Relaxed structures: Li2PbSnS2Se2

In Li2PbSnS2Se2, a fraction x of the Sn atoms was replaced by Ge. Every composition used one cell of 16 atoms with 2 of these sites, and the atoms and the lattice relaxed.

Li2PbSnS2Se2 (P2), unstable to distortion according to a learned potential, relaxed in PBEsol (GPAW):
{"group": "P2", "cell": {"a": 6.809, "b": 6.84, "c": 7.94, "beta": 90.02}, "sites": [["Li", "2e", 0.0137, 0.0149, 0.7483], ["Li", "2e", 0.4859, 0.4824, 0.2489], ["Pb", "1a", 0, 0.5175, 0], ["Pb", "1d", 0.5, 0.0247, 0.5], ["S", "2e", 0.2076, 0.2792, 0.3331], ["S", "2e", 0.3043, 0.2054, 0.8214], ["Se", "2e", 0.2166, 0.701, 0.6821], ["Se", "2e", 0.2759, 0.7876, 0.1775], ["Sn", "1b", 0, 0.4884, 0.5], ["Sn", "1c", 0.5, 0.999, 0]]}

Li4Pb2SnGeS4Se4 (P2), unstable to distortion according to a learned potential, relaxed in r2SCAN (VASP):
{"group": "P2", "cell": {"a": 6.757, "b": 6.786, "c": 8.132, "beta": 90.2}, "sites": [["Ge", "1b", 0, 0.4843, 0.5], ["Li", "2e", 0.0159, 0.015, 0.7378], ["Li", "2e", 0.4842, 0.4851, 0.2603], ["Pb", "1a", 0, 0.5177, 0], ["Pb", "1d", 0.5, 0.0253, 0.5], ["S", "2e", 0.1953, 0.2909, 0.3492], ["S", "2e", 0.3094, 0.2032, 0.8194], ["Se", "2e", 0.2036, 0.6876, 0.6653], ["Se", "2e", 0.2752, 0.7898, 0.173], ["Sn", "1c", 0.5, 0.9996, 0]]}

Li2PbGeS2Se2 (P2), relaxed in r2SCAN (VASP):
{"group": "P2", "cell": {"a": 6.692, "b": 6.698, "c": 8.024, "beta": 90.1}, "sites": [["Ge", "1b", 0, 0.4866, 0.5], ["Ge", "1c", 0.5, 0.0054, 0], ["Li", "2e", 0.017, 0.0121, 0.7507], ["Li", "2e", 0.4832, 0.4829, 0.2488], ["Pb", "1a", 0, 0.5124, 0], ["Pb", "1d", 0.5, 0.0109, 0.5], ["S", "2e", 0.1909, 0.2933, 0.3422], ["S", "2e", 0.3153, 0.1968, 0.836], ["Se", "2e", 0.2067, 0.6902, 0.6667], ["Se", "2e", 0.2895, 0.8022, 0.1637]]}
